Relaxed structures: MnSn6

In MnSn6, every Sn atom was replaced by Zn or Ga. Each began in the structure of MnSn6, and the atoms and the lattice relaxed within its symmetry.

MnSn6 (Cmcm), spin-polarized, unstable to distortion according to a learned potential, relaxed in PBEsol (VASP):
{"group": "Cmcm", "cell": {"a": 8.879, "b": 6.595, "c": 11.556}, "sites": [["Mn", "4c", 0, 0.0558, 0.25], ["Sn", "8e", 0.1717, 0, 0], ["Sn", "8f", 0, 0.3963, 0.1136], ["Sn", "8g", 0.1959, 0.2693, 0.75]]}
